Trigonal CrTi2ZrN4 from first principles

The starting structure is that of TiN (Fm-3m), with 1/4 of the Ti replaced by Cr and 1/4 of the Ti replaced by Zr in one ordered arrangement.

Our DFT code relaxed the cell in PBEsol, with our DFT code's soft PAW datasets, plane waves to 420 eV, Gaussian smearing of 0.1 eV. That geometry also served for the hybrid HSE06 (our DFT code). A copy was also relaxed with the machine-learned potential SevenNet-0.

Computing times, on virtual CPUs of a shared AMD EPYC server
Method | k-points | One run
PBEsol (our DFT code) | 14×14×14 | 99 s on 4 CPUs
r2SCAN (our DFT code) | 14×14×14 | 89 s on 2 CPUs
HSE06 (our DFT code) | 13×13×13 | 2 min on 16 CPUs
HSE06 (VASP) | 8×8×8 | not given
SevenNet-0 | n/a | under 1 s on 1 CPU
PBEsol+DMFT (w2dynamics) | 12×12×12 | not given
One run is the wall time to compute the 8-atom cell from scratch, at fixed geometry with those k-points, plus any analysis of its bands, orbitals and charges, which differs between methods. DMFT's k-points and times are for primitive cells, which can have fewer atoms, and one run covers its bands and all the iterations of its loop.

HSE06 tends to make a metal's bands too wide and its moments too large, so a GGA is often nearer to measurement. The density of states is a broadened average over interpolated bands, and can be 20% or more from the value at the Fermi level itself. Bulk CrTi2ZrN4 was computed with parallel spins. At its relaxed geometry under PBEsol, the lower of two antiparallel starts ends within 15 meV per magnetic atom, so the true order is left open.

The crystal is trigonal (R3m). Its primitive cell in extended XYZ format, in Å:
8
Lattice="-3.0444 0 0 1.5222 -2.6365 0 1.5222 0.8788 9.6448" pbc="T T T"
N 1.522 -0.879 8.357
N 0 -1.758 6
N 0 0 3.837
N -1.522 -0.879 1.101
Ti 0 -1.758 9.566
Ti 0 0 7.163
Cr 1.522 -0.879 4.905
Zr 0 -1.758 2.471

Formation energy (eV/atom): PBEsol gives −1.540, SevenNet-0 gives −1.355
Spin moment per atom (μB): PBEsol gives 0.25, HSE06 gives 0.27
Volume per atom (Å³): PBEsol gives 9.68, SevenNet-0 gives 10.18
Bulk modulus (GPa): SevenNet-0 gives 249
Density of states at E_F (states/eV per atom): PBEsol gives 0.33, HSE06 gives 0.22
Shear modulus (GPa): SevenNet-0 gives 80

It has no band gap in PBEsol. It has none in HSE06 either. r2SCAN in our DFT code disagrees on the shear modulus, giving 178 GPa. The hybrid HISS in our DFT code has no result, as its electronic state failed the program's own checks. Dynamical mean-field theory (PBEsol+DMFT in w2dynamics; U = 5.7 eV and J = 0.7 eV on Cr d; U = 4.6 eV and J = 0.57 eV on Ti d; a static U of 6 eV on N p) describes the paramagnet at 600 K. Such results depend on U and J, and some true Mott insulators stay metals. The paramagnet is a bad metal, in which d electrons of Cr scatter too strongly to form quasiparticles, so it has no mass enhancement. It has unscreened d moments of up to 1.9 μB.

At 0 K, PBEsol finds no imaginary vibration at the zone centre.